Relaxed structures: IrPtNi2Si4

In IrPtNi2Si4, every Pt atom was replaced by Co or Pd. Each began in the structure of IrPtNi2Si4, and the atoms and the lattice relaxed within its symmetry.

IrPtNi2Si4 (Pm), relaxed in PBEsol (VASP):
{"group": "Pm", "cell": {"a": 5.352, "b": 3.365, "c": 5.849, "beta": 90.23}, "sites": [["Ir", "1b", 0.4967, 0.5, 0.6845], ["Ni", "1a", 0.0046, 0, 0.1998], ["Ni", "1a", 0.5067, 0, 0.3016], ["Pt", "1b", 0.9963, 0.5, 0.817], ["Si", "1a", 0.1844, 0, 0.5614], ["Si", "1a", 0.6704, 0, 0.9379], ["Si", "1b", 0.325, 0.5, 0.0923], ["Si", "1b", 0.8159, 0.5, 0.4055]]}

IrPtNi2Si4 (Pm), relaxed in BLYP (SIESTA):
{"group": "Pm", "cell": {"a": 5.521, "b": 3.47, "c": 6.027, "beta": 90.27}, "sites": [["Ir", "1b", 0.5023, 0.5, 0.6851], ["Ni", "1a", 0.5002, 0, 0.2934], ["Ni", "1a", 0.9974, 0, 0.2096], ["Pt", "1b", 0.0019, 0.5, 0.8163], ["Si", "1a", 0.1916, 0, 0.5648], ["Si", "1a", 0.674, 0, 0.9338], ["Si", "1b", 0.3222, 0.5, 0.0898], ["Si", "1b", 0.8104, 0.5, 0.4072]]}

IrCoNi2Si4 (Pm), relaxed in PBEsol (VASP):
{"group": "Pm", "cell": {"a": 5.247, "b": 3.244, "c": 5.813, "beta": 90.2}, "sites": [["Co", "1b", 0.9933, 0.5, 0.1928], ["Ir", "1b", 0.4934, 0.5, 0.3099], ["Ni", "1a", 0.0088, 0, 0.8063], ["Ni", "1a", 0.5026, 0, 0.6975], ["Si", "1a", 0.1691, 0, 0.4237], ["Si", "1a", 0.6939, 0, 0.0669], ["Si", "1b", 0.3134, 0.5, 0.9229], ["Si", "1b", 0.8255, 0.5, 0.58]]}

IrCoNi2Si4 (Pm), relaxed in BLYP (SIESTA):
{"group": "Pm", "cell": {"a": 5.341, "b": 3.396, "c": 5.964, "beta": 90.08}, "sites": [["Co", "1b", 0.9972, 0.5, 0.198], ["Ir", "1b", 0.4974, 0.5, 0.3044], ["Ni", "1a", 0.0034, 0, 0.8012], ["Ni", "1a", 0.4987, 0, 0.7027], ["Si", "1a", 0.1755, 0, 0.4209], ["Si", "1a", 0.6963, 0, 0.0726], ["Si", "1b", 0.3086, 0.5, 0.9218], ["Si", "1b", 0.8229, 0.5, 0.5785]]}

IrPdNi2Si4 (Pm), relaxed in PBEsol (VASP):
{"group": "Pm", "cell": {"a": 5.371, "b": 3.321, "c": 5.874, "beta": 90.25}, "sites": [["Ir", "1b", 0.4959, 0.5, 0.6843], ["Ni", "1a", 0.0052, 0, 0.1996], ["Ni", "1a", 0.5072, 0, 0.3019], ["Pd", "1b", 0.9951, 0.5, 0.8179], ["Si", "1a", 0.1868, 0, 0.5599], ["Si", "1a", 0.6704, 0, 0.9399], ["Si", "1b", 0.3239, 0.5, 0.0892], ["Si", "1b", 0.8155, 0.5, 0.4072]]}

IrPdNi2Si4 (Pm), relaxed in BLYP (SIESTA):
{"group": "Pm", "cell": {"a": 5.535, "b": 3.438, "c": 6.044, "beta": 90.32}, "sites": [["Ir", "1b", 0.5003, 0.5, 0.6848], ["Ni", "1a", 0.502, 0, 0.294], ["Ni", "1a", 0.9984, 0, 0.2095], ["Pd", "1b", 0.9995, 0.5, 0.8175], ["Si", "1a", 0.1961, 0, 0.5629], ["Si", "1a", 0.6726, 0, 0.9353], ["Si", "1b", 0.3216, 0.5, 0.0877], ["Si", "1b", 0.8096, 0.5, 0.4083]]}

IrCoNi2Si4 (Pm), held on the lattice of IrPtNi2Si4, relaxed in PBEsol (VASP):
{"group": "Pm", "cell": {"a": 5.352, "b": 3.365, "c": 5.849, "beta": 90.23}, "sites": [["Co", "1b", 0.9953, 0.5, 0.8037], ["Ir", "1b", 0.4953, 0.5, 0.6925], ["Ni", "1a", 0.0062, 0, 0.1948], ["Ni", "1a", 0.5, 0, 0.3022], ["Si", "1a", 0.1735, 0, 0.58], ["Si", "1a", 0.6942, 0, 0.9281], ["Si", "1b", 0.3114, 0.5, 0.0788], ["Si", "1b", 0.824, 0.5, 0.4198]]}

IrCoNi2Si4 (Pm), held on the lattice of IrPtNi2Si4, relaxed in BLYP (SIESTA):
{"group": "Pm", "cell": {"a": 5.522, "b": 3.468, "c": 6.028, "beta": 90.27}, "sites": [["Co", "1b", 0.002, 0.5, 0.7987], ["Ir", "1b", 0.5021, 0.5, 0.6981], ["Ni", "1a", 0.4927, 0, 0.2964], ["Ni", "1a", 0.9988, 0, 0.2], ["Si", "1a", 0.1807, 0, 0.5812], ["Si", "1a", 0.6971, 0, 0.925], ["Si", "1b", 0.3063, 0.5, 0.0775], ["Si", "1b", 0.8204, 0.5, 0.4231]]}
